Crystal record: AuIn3 (Pmm2)

AuIn3 was derived from AuAg3 (Pmm2) by replacing Ag by In.

The geometry is from PBEsol (our DFT code, 420 eV cutoff) under symmetry constraints. Values from the machine-learned potential PET-MAD-S 1.6 follow a separate relaxation.

Computing times, on virtual CPUs of a shared AMD EPYC server
Method | k-points | One run
PBEsol (our DFT code) | 13×8×7 | 51 s on 1 CPU
SCAN+rVV10 (VASP) | 13×8×7 | not given
r2SCAN (VASP) | 13×8×7 | not given
HSE06 (our DFT code) | 11×7×6 | 91 s on 4 CPUs
HSE12s (our DFT code) | 11×7×6 | 89 s on 4 CPUs
PET-MAD-S 1.6 | n/a | under 1 s on 1 CPU
One run is the wall time to compute the 4-atom cell from scratch, at fixed geometry with those k-points, plus any analysis of its bands, orbitals and charges, which differs between methods.

The cell's proportions changed by 65% as it relaxed. A machine-learned potential finds that this structure, once disturbed, distorts and gains at least 36 meV per atom. The relaxed crystal lies within 0.1 Å of the higher symmetry P4/mmm. In a test of crystals so near a higher symmetry, about one in twenty had stopped over 1 meV per atom short of its minimum. The plasma energy is the unscreened one, from the bands' slopes on the Fermi surface, which was sampled on a fine grid of its own, and not on the k-mesh. It is not the plasmon's energy, which is shifted by transitions between bands. Among metals that have been measured, Drude fits to optical data mostly come within 10% of such values for simple and noble metals. They are up to about 40% lower for transition metals and their compounds, and lower still for strongly correlated ones. The mean over directions is a root mean square. Spin-orbit coupling can matter with Au: in tests on metals with 5d elements, it lowered the plasma energy by 5% typically and 17% at most. The product ρλ of resistivity and mean free path follows from the Fermi surface alone, which was sampled on a fine grid of its own, and not on the k-mesh. It assumes one mean free path λ for all electrons, and gives neither ρ nor λ by itself. The smaller it is, the less resistivity a thin film's or wire's surfaces add. As a guide to real films it is rough: among metals that have been measured, fits to resistivity against thickness match it for some, and are larger for most, at times tenfold. The mean over directions is a harmonic one. Spin-orbit coupling can matter with Au: in tests on W and Pt, it raised ρλ by 10 to 25%.

Property | Method and value
Formation energy (eV/atom) | PBEsol gives −0.020, PET-MAD-S 1.6 gives −0.030
Volume per atom (Å³) | PBEsol gives 22.48, PET-MAD-S 1.6 gives 23.66
Drude plasma energy (mean over directions), in eV | PBEsol gives 9.74
Resistivity times mean free path, ρλ (mean over directions), in 10⁻¹⁶ Ω m² | PBEsol gives 7.20

It has no band gap in PBEsol, and the states at the Fermi level are mainly In p and In s. It has none in HSE06 or HSE12s either.

At 0 K, PBEsol finds no imaginary vibration at the zone centre, though PET-MAD-S 1.6 finds a vibration that is very soft or unstable.

Orthorhombic, Pmm2 (No. 25), with a = 4.323 Å, b = 4.516 Å, c = 4.606 Å
In 1a (0, 0, 0.919), 1b (0, 1/2, 0.416), 1c (1/2, 0, 0.418)
Au 1d (1/2, 1/2, 0.912)